Relaxed structures: BP

In BP, a fraction x of the P atoms was replaced by As. Every composition used one cell of 8 atoms with 4 of these sites, and the atoms and the lattice relaxed.

BP (F-43m), relaxed in WC (ABINIT):
{"group": "F-43m", "cell": {"a": 4.527}, "sites": [["B", "4a", 0, 0, 0], ["P", "4c", 0.25, 0.25, 0.25]]}

BP (F-43m), relaxed in LAK (VASP):
{"group": "F-43m", "cell": {"a": 4.554}, "sites": [["B", "4a", 0, 0, 0], ["P", "4c", 0.25, 0.25, 0.25]]}

B4AsP3 (P-43m), relaxed in HSE06 (VASP):
{"group": "P-43m", "cell": {"a": 4.581}, "sites": [["As", "1b", 0.5, 0.5, 0.5], ["B", "4e", 0.2438, 0.2438, 0.2438], ["P", "3d", 0, 0, 0.5]]}

B4AsP3 (P-43m), relaxed in WC (ABINIT):
{"group": "P-43m", "cell": {"a": 4.587}, "sites": [["As", "1b", 0.5, 0.5, 0.5], ["B", "4e", 0.2438, 0.2438, 0.2438], ["P", "3d", 0, 0, 0.5]]}

B4AsP3 (P-43m), relaxed in LAK (VASP):
{"group": "P-43m", "cell": {"a": 4.622}, "sites": [["As", "1b", 0.5, 0.5, 0.5], ["B", "4e", 0.2436, 0.2436, 0.2436], ["P", "3d", 0, 0, 0.5]]}

B2AsP (P-4m2), relaxed in HSE06 (VASP):
{"group": "P-4m2", "cell": {"a": 3.282, "c": 4.648}, "sites": [["As", "1c", 0.5, 0.5, 0.5], ["B", "2g", 0, 0.5, 0.2373], ["P", "1a", 0, 0, 0]]}

B2AsP (P-4m2), relaxed in WC (ABINIT):
{"group": "P-4m2", "cell": {"a": 3.285, "c": 4.652}, "sites": [["As", "1c", 0.5, 0.5, 0.5], ["B", "2g", 0, 0.5, 0.2374], ["P", "1a", 0, 0, 0]]}

B2AsP (P-4m2), relaxed in LAK (VASP):
{"group": "P-4m2", "cell": {"a": 3.314, "c": 4.696}, "sites": [["As", "1c", 0.5, 0.5, 0.5], ["B", "2g", 0, 0.5, 0.2368], ["P", "1a", 0, 0, 0]]}

B4As3P (P-43m), relaxed in HSE06 (VASP):
{"group": "P-43m", "cell": {"a": 4.706}, "sites": [["As", "3d", 0, 0, 0.5], ["B", "4e", 0.2565, 0.2565, 0.2565], ["P", "1b", 0.5, 0.5, 0.5]]}

B4As3P (P-43m), relaxed in WC (ABINIT):
{"group": "P-43m", "cell": {"a": 4.71}, "sites": [["As", "3d", 0, 0, 0.5], ["B", "4e", 0.2565, 0.2565, 0.2565], ["P", "1b", 0.5, 0.5, 0.5]]}

B4As3P (P-43m), relaxed in LAK (VASP):
{"group": "P-43m", "cell": {"a": 4.76}, "sites": [["As", "3d", 0, 0, 0.5], ["B", "4e", 0.2568, 0.2568, 0.2568], ["P", "1b", 0.5, 0.5, 0.5]]}

BAs (F-43m), relaxed in WC (ABINIT):
{"group": "F-43m", "cell": {"a": 4.772}, "sites": [["As", "4c", 0.25, 0.25, 0.25], ["B", "4a", 0, 0, 0]]}

BAs (F-43m), relaxed in LAK (VASP):
{"group": "F-43m", "cell": {"a": 4.83}, "sites": [["As", "4c", 0.25, 0.25, 0.25], ["B", "4a", 0, 0, 0]]}
